Relaxed structures: MgZr3O

In MgZr3O, one O atom in 8 was replaced by B or N. All runs used one cell of 40 atoms, in which the atoms and the lattice relaxed.

MgZr3O (Pm-3m), relaxed in SOGGA (VASP):
{"group": "Pm-3m", "cell": {"a": 4.457}, "sites": [["Mg", "1a", 0, 0, 0], ["O", "1b", 0.5, 0.5, 0.5], ["Zr", "3c", 0, 0.5, 0.5]]}

B substituting for O in MgZr3O (Pm-3m), 1 in 8, relaxed in r2SCAN (VASP):
{"group": "Pm-3m", "cell": {"a": 9.053}, "sites": [["B", "1a", 0, 0, 0], ["Mg", "8g", 0.2506, 0.2506, 0.2506], ["O", "1b", 0.5, 0.5, 0.5], ["O", "3c", 0, 0.5, 0.5], ["O", "3d", 0, 0, 0.5], ["Zr", "6e", 0, 0, 0.2531], ["Zr", "6f", 0.2504, 0.5, 0.5], ["Zr", "12h", 0, 0.2512, 0.5]]}

B substituting for O in MgZr3O (Pm-3m), 1 in 8, relaxed in PBEsol (VASP):
{"group": "Pm-3m", "cell": {"a": 8.976}, "sites": [["B", "1a", 0, 0, 0], ["Mg", "8g", 0.2504, 0.2504, 0.2504], ["O", "1b", 0.5, 0.5, 0.5], ["O", "3c", 0, 0.5, 0.5], ["O", "3d", 0, 0, 0.5], ["Zr", "6e", 0, 0, 0.2536], ["Zr", "6f", 0.2502, 0.5, 0.5], ["Zr", "12h", 0, 0.251, 0.5]]}

B substituting for O in MgZr3O (Pm-3m), 1 in 8, relaxed in SOGGA (VASP):
{"group": "Pm-3m", "cell": {"a": 8.96}, "sites": [["B", "1a", 0, 0, 0], ["Mg", "8g", 0.2504, 0.2504, 0.2504], ["O", "1b", 0.5, 0.5, 0.5], ["O", "3c", 0, 0.5, 0.5], ["O", "3d", 0, 0, 0.5], ["Zr", "6e", 0, 0, 0.2537], ["Zr", "6f", 0.2502, 0.5, 0.5], ["Zr", "12h", 0, 0.251, 0.5]]}

N substituting for O in MgZr3O (Pm-3m), 1 in 8, relaxed in r2SCAN (VASP):
{"group": "Pm-3m", "cell": {"a": 9.01}, "sites": [["Mg", "8g", 0.2505, 0.2505, 0.2505], ["N", "1a", 0, 0, 0], ["O", "1b", 0.5, 0.5, 0.5], ["O", "3c", 0, 0.5, 0.5], ["O", "3d", 0, 0, 0.5], ["Zr", "6e", 0, 0, 0.2484], ["Zr", "6f", 0.2504, 0.5, 0.5], ["Zr", "12h", 0, 0.2503, 0.5]]}

N substituting for O in MgZr3O (Pm-3m), 1 in 8, relaxed in PBEsol (VASP):
{"group": "Pm-3m", "cell": {"a": 8.933}, "sites": [["Mg", "8g", 0.2504, 0.2504, 0.2504], ["N", "1a", 0, 0, 0], ["O", "1b", 0.5, 0.5, 0.5], ["O", "3c", 0, 0.5, 0.5], ["O", "3d", 0, 0, 0.5], ["Zr", "6e", 0, 0, 0.2485], ["Zr", "6f", 0.25, 0.5, 0.5], ["Zr", "12h", 0, 0.2501, 0.5]]}

N substituting for O in MgZr3O (Pm-3m), 1 in 8, relaxed in SOGGA (VASP):
{"group": "Pm-3m", "cell": {"a": 8.916}, "sites": [["Mg", "8g", 0.2504, 0.2504, 0.2504], ["N", "1a", 0, 0, 0], ["O", "1b", 0.5, 0.5, 0.5], ["O", "3c", 0, 0.5, 0.5], ["O", "3d", 0, 0, 0.5], ["Zr", "6e", 0, 0, 0.2485], ["Zr", "6f", 0.2501, 0.5, 0.5], ["Zr", "12h", 0, 0.2501, 0.5]]}
